Relaxed structures: AgCu5Sn2

In AgCu5Sn2, one Cu atom in 20 (site 1 of 3) was replaced by Li or Co. All runs used one cell of 32 atoms, in which the atoms and the lattice relaxed.

Li substituting for Cu (site 1 of 3) in AgCu5Sn2 (Amm2), 1 in 20, relaxed in PBEsol:
32
Lattice="-4.3241 5.6308 -0.0059 4.3241 5.6308 -0.0059 0 0.0099 -9.6342" pbc="T T T"
Cu 0 1.366 -8.89
Cu 0 4.273 -8.9
Cu 0 7.007 -8.904
Cu 0 9.924 -8.941
Ag -2.163 5.636 -8.107
Ag 2.163 5.636 -8.107
Sn -2.158 8.454 -8.054
Sn 2.158 8.454 -8.054
Sn 0 5.654 -6.358
Sn 0 11.248 -6.351
Cu 0 2.8 -6.326
Cu 0 8.455 -6.328
Cu -2.141 4.131 -5.63
Cu 2.141 4.131 -5.63
Cu -2.157 7.166 -5.6
Cu 2.157 7.166 -5.6
Cu 0 1.462 -4.089
Cu 0 4.163 -4.121
Cu 0 7.058 -4.086
Li 0 9.769 -4.059
Ag -2.168 2.843 -3.288
Ag 2.168 2.843 -3.288
Sn -2.138 5.653 -3.222
Sn 2.138 5.653 -3.222
Cu 0 0.027 -1.488
Sn 0 2.822 -1.518
Cu 0 5.62 -1.456
Sn 0 8.409 -1.525
Cu -2.176 4.333 -0.81
Cu 2.176 4.333 -0.81
Cu -2.166 6.928 -0.787
Cu 2.166 6.928 -0.787

Co substituting for Cu (site 1 of 3) in AgCu5Sn2 (Amm2), 1 in 20, relaxed in PBEsol:
32
Lattice="-4.3248 5.6511 0.0115 4.3248 5.6511 0.0115 0 -0.0195 -9.512" pbc="T T T"
Cu 0 1.338 -8.78
Cu 0 4.266 -8.782
Cu 0 6.968 -8.844
Cu 0 9.92 -8.748
Ag -2.169 5.637 -7.973
Ag 2.169 5.637 -7.973
Sn -2.145 8.454 -7.937
Sn 2.145 8.454 -7.937
Cu 0 2.804 -6.245
Sn 0 5.631 -6.244
Sn 0 11.25 -6.163
Cu 0 8.498 -6.099
Cu -2.16 4.095 -5.532
Cu 2.16 4.095 -5.532
Cu -2.148 7.164 -5.537
Cu 2.148 7.164 -5.537
Cu 0 1.474 -4.038
Cu 0 4.143 -4.029
Cu 0 7.09 -3.996
Co 0 9.993 -3.89
Sn -2.201 5.621 -3.199
Sn 2.201 5.621 -3.199
Ag -2.151 8.446 -3.232
Ag 2.151 8.446 -3.232
Sn 0 2.818 -1.504
Cu 0 5.635 -1.536
Sn 0 8.538 -1.525
Cu 0 0 -1.446
Cu -2.146 4.359 -0.774
Cu 2.146 4.359 -0.774
Cu -2.147 6.954 -0.781
Cu 2.147 6.954 -0.781
